Relaxed structures: GaAlP2

In GaAlP2, one P atom in 18 (next to 3 Al and 1 Ga) was replaced by Se or Sn. All runs used one cell of 36 atoms, in which the atoms and the lattice relaxed.

Se substituting for P (next to 3 Al and 1 Ga) in GaAlP2 (P3m1), 1 in 18, relaxed in PBEsol (VASP):
{"group": "R3m", "cell": {"a": 11.569, "c": 19.067}, "sites": [["Al", "9b", 0.0986, 0.5493, 0.7806], ["Al", "9b", 0.1108, 0.2215, 0.4447], ["Al", "9b", 0.111, 0.222, 0.7781], ["Ga", "3a", 0, 0, 0.2784], ["Ga", "3a", 0, 0, 0.6116], ["Ga", "3a", 0, 0, 0.934], ["Ga", "18c", 0.0005, 0.3322, 0.6113], ["P", "3a", 0, 0, 0.4025], ["P", "3a", 0, 0, 0.7363], ["P", "9b", 0.1077, 0.5539, 0.5692], ["P", "9b", 0.1107, 0.2214, 0.5692], ["P", "9b", 0.1108, 0.5554, 0.9037], ["P", "18c", 0.0014, 0.3343, 0.4023], ["Se", "3a", 0, 0, 0.0693]]}

Sn substituting for P (next to 3 Al and 1 Ga) in GaAlP2 (P3m1), 1 in 18, spin-polarized, relaxed in PBEsol (VASP):
{"group": "R3m", "cell": {"a": 11.587, "c": 19.227}, "sites": [["Al", "9b", 0.0942, 0.5471, 0.7837], ["Al", "9b", 0.1091, 0.5546, 0.4428], ["Al", "9b", 0.1111, 0.5555, 0.1112], ["Ga", "3a", 0, 0, 0.2779], ["Ga", "3a", 0, 0, 0.6119], ["Ga", "3a", 0, 0, 0.9355], ["Ga", "18c", 0, 0.3312, 0.9453], ["P", "3a", 0, 0, 0.4024], ["P", "3a", 0, 0, 0.7356], ["P", "9b", 0.108, 0.554, 0.9061], ["P", "9b", 0.1081, 0.5541, 0.5658], ["P", "9b", 0.111, 0.5555, 0.2361], ["P", "18c", 0.0005, 0.3351, 0.0686], ["Sn", "3a", 0, 0, 0.0667]]}
